Computed properties of Rb3Na2I5 (Immm)

This crystal was derived from Cs3Li2Br5 (Imm2) by replacing Br by I, then replacing Cs by Rb, then replacing Li by Na.

How was it computed?
The geometry is from HSE06 (our DFT code, 420 eV cutoff) under symmetry constraints. Values from r2SCAN (our DFT code), the machine-learned potential PET-OMat-S and r2SCAN+D3(BJ)-ATM (our DFT code) follow a separate relaxation.

Computing times, on virtual CPUs of a shared AMD EPYC server
Method | k-points | One run
HSE06 (our DFT code) | 4×4×4 | 3.6 min on 4 CPUs
r2SCAN (our DFT code) | 6×6×6 | 2.6 min on 2 CPUs
r2SCAN+D3(BJ)-ATM (our DFT code) | 6×6×6 | 92 s on 1 CPU
mBEEF (VASP) | 6×6×6 | not given
HISS (our DFT code) | 4×4×4 | 88 s on 4 CPUs
PET-OMat-S | n/a | under 1 s on 1 CPU
One run is the wall time to compute the 10-atom cell from scratch, at fixed geometry with those k-points, plus any analysis of its bands, orbitals and charges, which differs between methods. Semilocal runs correct the energies, forces and stresses of HSE06 (our DFT code) and HISS (our DFT code) for a coarse k-mesh, and a single run's time leaves them out.

Spin-orbit coupling is left out of the properties listed below, though the crystal holds I. The formation energy's elemental references include the I2 molecule. The HSE06 k-mesh is coarse, which can put its gap about 0.05 eV off.

Where are the atoms?
{"space_group": "Immm (No. 71)", "abc_angstrom": [4.614, 6.366, 28.988], "angles": [90, 90, 90], "sites": [["Na", "4i", 0, 0, 0.2867], ["I", "2b", 0.5, 0, 0], ["I", "4j", 0.5, 0, 0.2133], ["I", "4i", 0, 0, 0.3939], ["Rb", "2d", 0, 0.5, 0], ["Rb", "4i", 0, 0, 0.1085]]}

Rb has 8 I at 3.81 to 3.93 Å; Na has 5 I at 3.11 to 3.18 Å.

What is known of its stability?
At 0 K, HSE06 finds no imaginary vibration at the zone centre, though PBEsol in our DFT code finds a vibration that is very soft or unstable.

What does the calculation predict?
Property | HSE06 | r2SCAN | PET-OMat-S | r2SCAN+D3(BJ)-ATM
Band gap (eV) | 4.34 | 4.04 | n/a | 4.09
Formation energy (eV/atom) | −1.577 | −1.716 | −1.482 | −1.788
Volume per atom (Å³) | 42.57 | 41.83 | 43.50 | 40.67
Bulk modulus (GPa) | n/a | n/a | 11 | n/a
Harmonic-mean electron mass (m_e) | n/a | 0.315 | n/a | 0.311
Harmonic-mean hole mass (m_e) | n/a | n/a | n/a | 1.11

In HSE06 the gap is direct.